Relaxed structures: TaNbW3

Films of TaNbW3 with (110) faces were cut to different thicknesses. Each has the bulk's composition, and bare surfaces. The in-plane lattice was held at the bulk's, and all atoms relaxed.

The (110) surface of TaNbW3 (I4mm), 4.6 Å film, relaxed in PBE (VASP):
10
Lattice="8.4105 -0.0001 0 -1.2369 4.3906 0 0 0 15.2807" pbc="T T F"
Nb 4.689 1.321 6.525
W 1.613 0.455 6.6
Ta -0.618 2.195 6.554
W 2.435 3.056 6.625
W 5.609 3.95 6.61
Ta 0.001 0 8.727
W 3.054 0.86 8.655
W 6.228 1.754 8.671
W 0.995 2.65 8.68
Nb 4.07 3.516 8.756

The (110) surface of TaNbW3 (I4mm), 6.8 Å film, relaxed in PBE (VASP):
15
Lattice="8.4105 -0.0001 0 -1.2369 4.3906 0 0 0 17.5614" pbc="T T F"
Nb 4.696 1.323 6.486
Ta 7.787 2.194 6.52
W 1.632 0.46 6.59
W 2.421 3.052 6.602
W 5.609 3.95 6.551
W 3.081 0.868 8.781
W 6.224 1.753 8.781
W 0.973 2.644 8.781
Nb 4.068 3.516 8.781
Ta 7.163 4.387 8.781
W 1.632 0.46 10.972
Ta 7.787 2.194 11.041
W 2.421 3.052 10.96
W 5.609 3.95 11.011
Nb 4.696 1.323 11.075

The (110) surface of TaNbW3 (I4mm), 9.1 Å film, relaxed in PBE (VASP):
20
Lattice="8.4105 -0.0001 0 -1.2369 4.3906 0 0 0 19.8421" pbc="T T F"
Nb 4.685 1.32 6.499
Ta -0.614 2.197 6.543
W 1.623 0.457 6.598
W 2.431 3.054 6.61
W 5.615 3.951 6.557
W 3.085 0.869 8.774
W 6.222 1.753 8.767
W 0.975 2.644 8.784
Nb 4.064 3.514 8.769
Ta 7.164 4.388 8.772
W 1.593 0.449 11.058
Nb 4.682 1.319 11.073
Ta 7.783 2.193 11.07
W 2.467 3.064 11.068
W 5.603 3.948 11.075
W 3.05 0.859 13.232
W 1.005 2.653 13.244
Ta 0.005 0.001 13.299
W 6.233 1.756 13.285
Nb 4.066 3.515 13.344
